Relaxed structures: MoTe2

Sheets with different numbers of (0001) layers were taken from layered MoTe2, stacked as in the bulk. Each sheet stands free in vacuum, and its atoms and in-plane lattice relaxed.

A sheet of MoTe2 (R3m), 1 layer, relaxed in rev-vdW-DF2 (Quantum ESPRESSO):
3
Lattice="3.544 0 0 -1.772 3.0692 0 0 0 16.6266" pbc="T T F"
Te 1.772 1.023 6.498
Mo 0 2.046 8.314
Te 1.772 1.023 10.13

A sheet of MoTe2 (R3m), 2 layers, relaxed in rev-vdW-DF2 (Quantum ESPRESSO):
6
Lattice="3.5494 0 0 -1.7747 3.0739 0 0 0 23.679" pbc="T T F"
Te 1.775 1.025 6.485
Mo 0 2.049 8.3
Te 1.775 1.025 10.115
Te 0 0 13.564
Mo 1.775 1.025 15.381
Te 0 0 17.194

A sheet of MoTe2 (R3m), 3 layers, relaxed in rev-vdW-DF2 (Quantum ESPRESSO):
9
Lattice="3.5515 0 0 -1.7757 3.0757 0 0 0 30.7314" pbc="T T F"
Te 1.776 1.025 6.509
Mo 0 2.05 8.322
Te 1.776 1.025 10.136
Te 0 0 13.552
Mo 1.776 1.025 15.368
Te 0 0 17.18
Te 0 2.05 20.595
Mo 0 0 22.411
Te 0 2.05 24.223
